Trigonal La2YScO6 from first principles

The starting structure is that of La2O3 (P-3m1), with 1/4 of the La replaced by Sc and 1/4 of the La replaced by Y in one ordered arrangement.

How was it computed?
The geometry is from PBEsol (VASP, 520 eV cutoff) under symmetry constraints. Single-point runs followed with r2SCAN+rVV10 (VASP). Values from the machine-learned potential SevenNet-l3i5 follow a separate relaxation.

Computing times, on virtual CPUs of a shared server
Method | k-points | One run
PBEsol (VASP) | 10×10×3 | 3 min on 4 CPUs
r2SCAN+rVV10 (VASP) | 10×10×3 | 12 min on 4 CPUs
SevenNet-l3i5 | n/a | under 1 s on 1 CPU
One run is the wall time to compute the 10-atom cell from scratch, at fixed geometry with those k-points, plus any analysis of its bands, orbitals and charges, which differs between methods.

A machine-learned potential finds that this structure, once disturbed, distorts and gains at least 51 meV per atom.

What does the calculation predict?
Band gap (eV): PBEsol gives 3.53, r2SCAN+rVV10 gives 3.98
Formation energy (eV/atom): PBEsol gives −3.494, SevenNet-l3i5 gives −3.377
Volume per atom (Å³): PBEsol gives 14.08, SevenNet-l3i5 gives 14.75
Harmonic-mean electron mass (m_e): PBEsol gives 1.267

In PBEsol the gap is indirect; the valence edge is mainly O p; the conduction edge is mainly Sc d.

What is known of its stability?
At 0 K, SevenNet-l3i5 finds it unstable against strain.

Where are the atoms?
data_La2YScO6
_symmetry_space_group_name_H-M 'P3m1'
_symmetry_Int_Tables_number 156
_cell_length_a 3.736
_cell_length_b 3.736
_cell_length_c 11.646
_cell_angle_alpha 90
_cell_angle_beta 90
_cell_angle_gamma 120
loop_
_atom_site_label
_atom_site_fract_x
_atom_site_fract_y
_atom_site_fract_z
O1 0.3333 0.6667 0.1786
O2 0 0 0.3337
O3 0.6667 0.3333 0.9915
O4 0.3333 0.6667 0.6943
O5 0 0 0.8408
O6 0.6667 0.3333 0.5064
Sc1 0.3333 0.6667 0.8654
Y1 0.3333 0.6667 0.3666
La1 0 0 0.1031
La2 0 0 0.6197